Relaxed structures: Co3InN

In Co3InN, the spins of the Co atoms were started parallel, alternating in sign from one plane of Co to the next, or absent. The atoms, the lattice and the sizes of the moments relaxed in each state.

Co3InN (Pm-3m), spins ferromagnetic, relaxed in PBEsol (VASP):
{"group": "Pm-3m", "cell": {"a": 3.791}, "sites": [["Co", "3c", 0, 0.5, 0.5], ["In", "1a", 0, 0, 0], ["N", "1b", 0.5, 0.5, 0.5]]}

Co3InN (started in Pm-3m), spins alternating (111) planes, relaxed in PBEsol (VASP):
{"group": "R-3m", "cell": {"a": 5.358, "c": 6.53}, "sites": [["Co", "9e", 0, 0.5, 0], ["In", "3a", 0, 0, 0], ["N", "3b", 0, 0, 0.5]]}

Co3InN (Pm-3m), no spin, relaxed in PBEsol (VASP):
{"group": "Pm-3m", "cell": {"a": 3.777}, "sites": [["Co", "3c", 0, 0.5, 0.5], ["In", "1a", 0, 0, 0], ["N", "1b", 0.5, 0.5, 0.5]]}
